Relaxed structures: SnGeSiN4

In SnGeSiN4, one Si atom in 4 (site 2 of 2) was replaced by Al or Bi. All runs used one cell of 28 atoms, in which the atoms and the lattice relaxed.

SnGeSiN4 (Pm), relaxed in PBEsol (VASP):
{"group": "Pm", "cell": {"a": 8.109, "b": 3.117, "c": 8.139, "beta": 118.46}, "sites": [["Ge", "1a", 0.234, 0, 0.4087], ["Ge", "1b", 0.8412, 0.5, 0.2467], ["N", "1a", 0.2914, 0, 0.9928], ["N", "1a", 0.3087, 0, 0.6591], ["N", "1a", 0.7235, 0, 0.6673], ["N", "1a", 0.9755, 0, 0.2874], ["N", "1b", 0.0274, 0.5, 0.6899], ["N", "1b", 0.3158, 0.5, 0.3514], ["N", "1b", 0.6496, 0.5, 0.0022], ["N", "1b", 0.6904, 0.5, 0.3568], ["Si", "1a", 0.1568, 0, 0.7531], ["Si", "1b", 0.7825, 0.5, 0.5976], ["Sn", "1a", 0.5893, 0, 0.8275], ["Sn", "1b", 0.4139, 0.5, 0.1595]]}

Al substituting for Si (site 2 of 2) in SnGeSiN4 (Pm), 1 in 4, spin-polarized, relaxed in PBEsol (VASP):
28
Lattice="0 -6.2792 0 8.1593 0 -0.0855 4.006 3.1396 7.1672" pbc="T T T"
N 5.707 -3.14 -0.032
Sn 5.458 -4.71 1.116
Sn 5.458 -1.569 1.116
Ge 2.29 -4.714 1.76
Ge 2.29 -1.565 1.76
N 1.383 -3.14 2.083
N 1.393 0 2.158
N 7.041 -4.709 2.441
N 7.041 -1.57 2.441
N 3.963 -4.72 2.509
N 3.963 -1.56 2.509
Ge 7.917 -3.14 2.857
Ge 7.893 0 2.883
Si 4.165 -1.593 4.241
Si 4.165 1.593 4.241
N 5.008 -3.14 4.668
N 8.305 -3.14 4.667
N 4.889 0 4.717
N 8.183 0 4.681
N 10.744 -1.661 4.85
N 10.744 1.661 4.85
Si 9.948 -3.14 5.335
Al 9.944 0 5.32
Sn 6.673 -3.14 5.892
Sn 6.573 0 5.912
N 9.68 -3.14 7.059
N 6.752 -1.575 7.137
N 6.752 1.575 7.137

Bi substituting for Si (site 2 of 2) in SnGeSiN4 (Pm), 1 in 4, spin-polarized, relaxed in PBEsol (VASP):
28
Lattice="0 -6.412 0 8.2984 0 -0.0805 4.0785 3.206 7.1546" pbc="T T T"
N 2.569 -4.863 -0.019
N 5.312 -3.206 0.016
N 2.569 -1.549 -0.019
Sn 5.548 -4.811 1.156
Sn 5.548 -1.601 1.156
Ge 2.361 -4.823 1.801
Ge 2.361 -1.589 1.801
N 1.505 -3.206 2.146
N 7.297 -4.781 2.217
N 7.297 -1.631 2.217
N 1.506 0 2.409
N 4.047 -4.838 2.525
N 4.047 -1.574 2.525
Ge 8.12 -3.206 2.815
Ge 7.977 0 2.79
Si 4.36 -1.672 4.228
Si 4.36 1.672 4.228
N 5.294 -3.206 4.544
N 8.533 -3.206 4.631
N 8.005 0 4.602
N 4.945 0 4.71
N 11.151 -1.906 4.964
N 11.151 1.906 4.964
Bi 10.087 0 5.131
Si 10.131 -3.206 5.379
Sn 6.906 -3.206 5.881
Sn 6.559 0 6.015
N 9.653 -3.206 7.072
